Relaxed structures: VFe2Al

Films of VFe2Al with (110) faces were cut to different thicknesses. Each has the bulk's composition, and bare surfaces. The in-plane lattice was held at the bulk's, and all atoms relaxed.

The (110) surface of VFe2Al (Fm-3m), 4.0 Å film, relaxed in PBEsol (VASP) (doubtful):
8
Lattice="3.9878 0 0 0 5.6396 0 0 0 14.9934" pbc="T T F"
Al 1.994 2.82 6.258
Fe 0 1.405 6.608
Fe 0 4.235 6.608
V 1.994 0 6.689
V 0 2.82 8.305
Fe 1.994 1.415 8.385
Fe 1.994 4.224 8.385
Al 0 0 8.735

The (110) surface of VFe2Al (Fm-3m), 6.0 Å film, relaxed in PBEsol (VASP) (doubtful):
12
Lattice="3.9878 0 0 0 5.6396 0 0 0 16.9867" pbc="T T F"
Al 1.994 2.82 6.289
V 1.994 0 6.598
Fe 0 1.435 6.595
Fe 0 4.205 6.595
Al 0 0 8.493
Fe 1.994 1.424 8.493
V 0 2.82 8.493
Fe 1.994 4.215 8.493
V 1.994 0 10.389
Fe 0 1.435 10.392
Fe 0 4.205 10.392
Al 1.994 2.82 10.697

The (110) surface of VFe2Al (Fm-3m), 8.0 Å film, relaxed in PBEsol (VASP) (doubtful):
16
Lattice="3.9878 0 0 0 5.6396 0 0 0 18.9801" pbc="T T F"
Al 1.994 2.82 6.296
V 1.994 0 6.597
Fe 0 1.437 6.602
Fe 0 4.202 6.602
V 0 2.82 8.438
Al 0 0 8.535
Fe 1.994 1.41 8.46
Fe 1.994 4.23 8.46
Al 1.994 2.82 10.445
V 1.994 0 10.542
Fe 0 1.41 10.52
Fe 0 4.23 10.52
Fe 1.994 1.382 12.379
V 0 2.82 12.383
Fe 1.994 4.257 12.379
Al 0 0 12.685
